Relaxed structures: LiSbSe2

In LiSbSe2, every Sb atom was replaced by P or Bi. Each began in the structure of LiSbSe2, and the atoms and the lattice relaxed within its symmetry.

LiSbSe2 (Cm), relaxed in PBEsol (VASP):
{"group": "Cm", "cell": {"a": 5.668, "b": 5.655, "c": 5.732, "beta": 91.13}, "sites": [["Li", "2a", 0.2409, 0.5, 0.0053], ["Sb", "2a", 0.2251, 0, 0.5521], ["Se", "2a", 0.2424, 0.5, 0.4851], ["Se", "2a", 0.2449, 0, 0.9947]]}

LiSbSe2 (Cm), relaxed in r2SCAN (GPAW):
{"group": "Cm", "cell": {"a": 5.77, "b": 5.71, "c": 5.915, "beta": 92.36}, "sites": [["Li", "2a", 0.2406, 0.5, 0.0103], ["Sb", "2a", 0.2141, 0, 0.5587], ["Se", "2a", 0.2465, 0, 0.9823], ["Se", "2a", 0.2521, 0.5, 0.4859]]}

LiPSe2 (Cm), unstable to distortion according to a learned potential, relaxed in PBE (GPAW):
{"group": "Cm", "cell": {"a": 5.438, "b": 5.333, "c": 5.776, "beta": 94.65}, "sites": [["Li", "2a", 0.2483, 0.5, 0.0059], ["P", "2a", 0.1918, 0, 0.5777], ["Se", "2a", 0.2491, 0, 0.9655], ["Se", "2a", 0.2641, 0.5, 0.4881]]}

LiPSe2 (Cm), unstable to distortion according to a learned potential, relaxed in PBEsol (VASP):
{"group": "Cm", "cell": {"a": 5.303, "b": 5.246, "c": 5.565, "beta": 93.81}, "sites": [["Li", "2a", 0.2505, 0.5, 0.0031], ["P", "2a", 0.195, 0, 0.5734], ["Se", "2a", 0.2524, 0, 0.9732], ["Se", "2a", 0.2554, 0.5, 0.4875]]}

LiPSe2 (Cm), unstable to distortion according to a learned potential, relaxed in r2SCAN (GPAW):
{"group": "Cm", "cell": {"a": 5.433, "b": 5.347, "c": 5.734, "beta": 94.86}, "sites": [["Li", "2a", 0.248, 0.5, 0.0057], ["P", "2a", 0.1896, 0, 0.578], ["Se", "2a", 0.2483, 0, 0.9649], ["Se", "2a", 0.2674, 0.5, 0.4886]]}

LiBiSe2 (P4mm), relaxed in r2SCAN (GPAW):
{"group": "P4mm", "cell": {"a": 4.12, "c": 5.978}, "sites": [["Bi", "1b", 0.5, 0.5, 0.554], ["Li", "1a", 0, 0, 0.0147], ["Se", "1a", 0, 0, 0.4786], ["Se", "1b", 0.5, 0.5, 0.9899]]}
